Relaxed structures: V5RhPt4

Films of V5RhPt4 with (110) faces were cut to different thicknesses. Each has the bulk's composition, and bare surfaces. The in-plane lattice was held at the bulk's, and all atoms relaxed.

V5RhPt4 (P4/mmm), relaxed in PBEsol:
{"group": "P4/mmm", "cell": {"a": 2.675, "c": 19.084}, "sites": [["Pt", "2h", 0.5, 0.5, 0.1011], ["Pt", "2h", 0.5, 0.5, 0.3026], ["Rh", "1d", 0.5, 0.5, 0.5], ["V", "1a", 0, 0, 0], ["V", "2g", 0, 0, 0.2021], ["V", "2g", 0, 0, 0.4046]]}

The (110) surface of V5RhPt4 (P4/mmm), 3.8 Å film, relaxed in r2SCAN:
20
Lattice="19.199 0 0 0 3.8026 0 0 0 14.8907" pbc="T T F"
Pt 1.948 0 6.531
Pt 5.838 0 6.52
Rh 9.6 0 6.526
Pt 13.361 0 6.52
Pt 17.251 0 6.531
V 0 1.901 6.663
V 3.892 1.901 6.665
V 7.78 1.901 6.65
V 11.419 1.901 6.65
V 15.307 1.901 6.665
V 0 0 8.227
V 3.892 0 8.226
V 7.78 0 8.24
V 11.419 0 8.24
V 15.307 0 8.226
Pt 1.948 1.901 8.36
Pt 5.838 1.901 8.371
Rh 9.6 1.901 8.365
Pt 13.361 1.901 8.371
Pt 17.251 1.901 8.36

The (110) surface of V5RhPt4 (P4/mmm), 3.8 Å film, relaxed in PBEsol:
20
Lattice="19.084 0 0 0 3.7833 0 0 0 14.8907" pbc="T T F"
Pt 1.934 0 6.542
Pt 5.798 0 6.533
Rh 9.542 0 6.538
Pt 13.286 0 6.533
Pt 17.15 0 6.542
V 7.732 1.892 6.65
V 11.352 1.892 6.65
V 0 1.892 6.662
V 3.866 1.892 6.666
V 15.218 1.892 6.666
V 0 0 8.228
V 3.866 0 8.225
V 7.732 0 8.241
V 11.352 0 8.241
V 15.218 0 8.225
Pt 1.934 1.892 8.349
Pt 17.15 1.892 8.349
Pt 5.798 1.892 8.358
Rh 9.542 1.892 8.353
Pt 13.286 1.892 8.358

The (110) surface of V5RhPt4 (P4/mmm), 5.7 Å film, relaxed in r2SCAN:
30
Lattice="19.199 0 0 0 3.8026 0 0 0 16.7815" pbc="T T F"
Pt 1.951 0 6.532
Pt 5.786 0 6.525
Rh 9.6 0 6.531
Pt 13.413 0 6.525
Pt 17.248 0 6.532
V 0 1.901 6.597
V 3.866 1.901 6.589
V 7.777 1.901 6.646
V 11.422 1.901 6.646
V 15.333 1.901 6.589
V 0 0 8.391
V 3.856 0 8.391
V 7.738 0 8.391
V 11.462 0 8.391
V 15.343 0 8.391
Pt 1.924 1.901 8.391
Pt 5.781 1.901 8.391
Rh 9.6 1.901 8.391
Pt 13.418 1.901 8.391
Pt 17.275 1.901 8.391
V 7.777 1.901 10.135
V 11.422 1.901 10.135
Pt 1.951 0 10.25
Pt 17.248 0 10.25
V 0 1.901 10.184
V 3.866 1.901 10.192
V 15.333 1.901 10.192
Pt 5.786 0 10.257
Rh 9.6 0 10.25
Pt 13.413 0 10.257

The (110) surface of V5RhPt4 (P4/mmm), 5.7 Å film, relaxed in PBEsol:
30
Lattice="19.084 0 0 0 3.7833 0 0 0 16.7815" pbc="T T F"
Pt 1.936 0 6.544
Pt 5.757 0 6.536
Rh 9.542 0 6.546
Pt 13.327 0 6.536
Pt 17.148 0 6.544
V 0 1.892 6.602
V 3.846 1.892 6.599
V 7.73 1.892 6.641
V 11.354 1.892 6.641
V 15.238 1.892 6.599
V 0 0 8.391
V 3.836 0 8.391
V 7.69 0 8.391
V 11.394 0 8.391
V 15.248 0 8.391
Pt 1.914 1.892 8.391
Pt 5.75 1.892 8.391
Rh 9.542 1.892 8.391
Pt 13.334 1.892 8.391
Pt 17.17 1.892 8.391
V 7.73 1.892 10.14
V 11.354 1.892 10.14
Pt 1.936 0 10.238
Pt 5.757 0 10.246
Rh 9.542 0 10.235
Pt 13.327 0 10.246
Pt 17.148 0 10.238
V 0 1.892 10.18
V 3.846 1.892 10.182
V 15.238 1.892 10.182

The (110) surface of V5RhPt4 (P4/mmm), 7.6 Å film, relaxed in r2SCAN:
40
Lattice="19.199 0 0 0 3.8026 0 0 0 18.6722" pbc="T T F"
Pt 1.933 0 6.523
Pt 5.823 0 6.512
Rh 9.6 0 6.495
Pt 13.376 0 6.512
Pt 17.266 0 6.523
V 0 1.901 6.57
V 3.841 1.901 6.582
V 15.358 1.901 6.582
V 7.808 1.901 6.686
V 11.391 1.901 6.686
V 0 0 8.317
V 3.862 0 8.302
V 15.337 0 8.302
V 7.718 0 8.374
V 11.481 0 8.374
Pt 1.928 1.901 8.39
Pt 5.761 1.901 8.376
Rh 9.6 1.901 8.396
Pt 13.438 1.901 8.376
Pt 17.271 1.901 8.39
Pt 1.928 0 10.283
Pt 5.761 0 10.296
Rh 9.6 0 10.276
Pt 13.438 0 10.296
Pt 17.271 0 10.283
V 7.718 1.901 10.298
V 11.481 1.901 10.298
V 0 1.901 10.356
V 3.862 1.901 10.37
V 15.337 1.901 10.37
V 7.808 0 11.987
V 11.391 0 11.987
V 0 0 12.103
V 3.841 0 12.09
V 15.358 0 12.09
Pt 1.933 1.901 12.149
Pt 17.266 1.901 12.149
Pt 5.823 1.901 12.16
Rh 9.6 1.901 12.177
Pt 13.376 1.901 12.16

The (110) surface of V5RhPt4 (P4/mmm), 7.6 Å film, relaxed in PBEsol:
40
Lattice="19.084 0 0 0 3.7833 0 0 0 18.6722" pbc="T T F"
Pt 1.92 0 6.542
Pt 5.787 0 6.532
Rh 9.542 0 6.523
Pt 13.297 0 6.532
Pt 17.164 0 6.542
V 0 1.892 6.58
V 3.823 1.892 6.59
V 15.261 1.892 6.59
V 7.759 1.892 6.681
V 11.325 1.892 6.681
V 0 0 8.331
V 3.841 0 8.315
V 15.243 0 8.315
V 7.674 0 8.384
V 11.41 0 8.384
Pt 1.918 1.892 8.393
Pt 5.732 1.892 8.381
Rh 9.542 1.892 8.401
Pt 13.352 1.892 8.381
Pt 17.166 1.892 8.393
Pt 1.918 0 10.279
Pt 5.732 0 10.291
Rh 9.542 0 10.271
Pt 13.352 0 10.291
Pt 17.166 0 10.279
V 0 1.892 10.342
V 7.674 1.892 10.288
V 11.41 1.892 10.288
V 3.841 1.892 10.357
V 15.243 1.892 10.357
V 7.759 0 11.991
V 11.325 0 11.991
V 0 0 12.092
V 3.823 0 12.082
V 15.261 0 12.082
Pt 1.92 1.892 12.13
Pt 5.787 1.892 12.14
Rh 9.542 1.892 12.15
Pt 13.297 1.892 12.14
Pt 17.164 1.892 12.13
